Orthorhombic Y3Fe5Ge from first principles

The starting structure is that of La3Pd5Si (Imma), with Pd replaced by Fe, Si replaced by Ge, and La replaced by Y.

Method
VASP relaxed the atoms and the lattice in PBE, with PBE PAW potentials (Fe_pv, Ge_d, Y_sv), a 520 eV cutoff, Gaussian smearing of 0.1 eV and 5×5×5 k-points along the computed cell's own vectors. The spins are collinear and spin–orbit coupling is left out, so no moment has an orbital part. An atom's moment is the part within a sphere round it, so the atoms' moments needn't add up to the cell's. In a test, such moments on V to Ni lay typically 0.2 to 0.4 μB from measured ordered moments. In a test, a search of spin orders like the one below ended with antiparallel spins for three in four known antiferromagnets, and with parallel ones for seven in eight ferromagnets.

Computing times, on virtual CPUs of a shared Intel Xeon server
Method | k-points | Work | Runs | Total CPU time
PBE (VASP) | 5×5×5 | 1 cell of 18 atoms, relaxed | 6 | 19 h
A total includes any relaxation, mostly from another method's geometry, and further runs for band edges, spin states, other properties or references, whose cells and meshes can differ.

The PBE formation energy is against the pure elements, each relaxed by the same method, and has no fitted corrections. In a test on known compounds, such values lay typically 0.05 eV per atom from measured enthalpies, and over 0.18 in one case of ten. It doesn't show whether the crystal is stable against other compounds.

Structure
The crystal is orthorhombic, Imma (No. 74), with a = 6.695 Å, b = 12.897 Å, c = 7.393 Å. These and the sites are of the conventional cell, and the computed one has 18 atoms.

Element | Site | Position | Spin moment in PBE (μB)
Fe | 16j | 0.3187, 0.0866, 0.0808 | 2.34
Fe | 4d | 1/4, 1/4, 3/4 | 1.85
Ge | 4e | 0, 1/4, 0.5198 | −0.07
Y | 8h | 0, 0.5685, 0.2052 | −0.31
Y | 4e | 0, 1/4, 0.1278 | −0.23

Results
Net spin moment of the 18-atom cell: PBE gives 19.93 μB
Formation energy: PBE gives −0.026 eV/atom
Volume: PBE gives 17.73 Å³ per atom

In PBE the state given has parallel spins, and no gap or one of under 0.1 eV. Its spins started with sizes of 3 μB on Fe. The crystal was first relaxed from a start with parallel spins, and two other patterns of signs were then tried at that geometry. The first state is the one given. The nearest other had antiparallel spins that cancel, and lay 266 meV per atom of Fe above it. An order that wasn't tried may lie lower. The relaxation kept the symmetry of the atoms and their starting spins. Any distortions of under 0.02 Å were then averaged out.